Crystal record: Co2NiGaN (P4/mmm)

Co2NiGaN was modelled from Mn2NiGaN (P4/mmm; itself made from Mn3GaN by substitution) by replacing Mn by Co.

How was it computed?
VASP relaxed the cell in PBEsol, with PBE PAW potentials (N, Co, Ni, Ga_d), a 520 eV cutoff, Gaussian smearing of 0.1 eV. That geometry also served for r2SCAN (VASP). A copy was also relaxed with the machine-learned potential PET-OMat-S.

Computing times, on virtual CPUs of a shared server
Method | k-points | One run
PBEsol (VASP) | 10×10×10 | 4.5 min on 1 CPU
r2SCAN (VASP) | 10×10×10 | 6.9 min on 4 CPUs
PET-OMat-S | n/a | under 1 s on 1 CPU
One run is the wall time to compute the 5-atom cell from scratch, at fixed geometry with those k-points, plus any analysis of its bands, orbitals and charges, which differs between methods.

Bulk Co2NiGaN was computed with parallel spins. At its relaxed geometry under PBEsol, the lower of two antiparallel starts ends about 25 meV per magnetic atom higher, and no other order was tried.

Where are the atoms?
data_Co2NiGaN
_symmetry_space_group_name_H-M 'P4/mmm'
_symmetry_Int_Tables_number 123
_cell_length_a 3.683
_cell_length_b 3.683
_cell_length_c 3.756
_cell_angle_alpha 90
_cell_angle_beta 90
_cell_angle_gamma 90
loop_
_atom_site_label
_atom_site_fract_x
_atom_site_fract_y
_atom_site_fract_z
N1 0.5 0.5 0.5
Co1 0 0.5 0.5
Ni1 0.5 0.5 0
Ga1 0 0 0

What does the calculation predict?
Property | Method and value
Formation energy (eV/atom) | PBEsol gives −0.246, PET-OMat-S gives −0.159
Spin moment per atom (μB) | PBEsol gives 0.30, r2SCAN gives 0.41
Volume per atom (Å³) | PBEsol gives 10.19, PET-OMat-S gives 10.60
Bulk modulus (GPa) | PET-OMat-S gives 196

It has no band gap in PBEsol, and the states at the Fermi level are mainly Co d and Ni d.

What is known of its stability?
At 0 K, PET-OMat-S finds it unstable, with imaginary vibration in a supercell of 40 atoms (down to 69i cm⁻¹).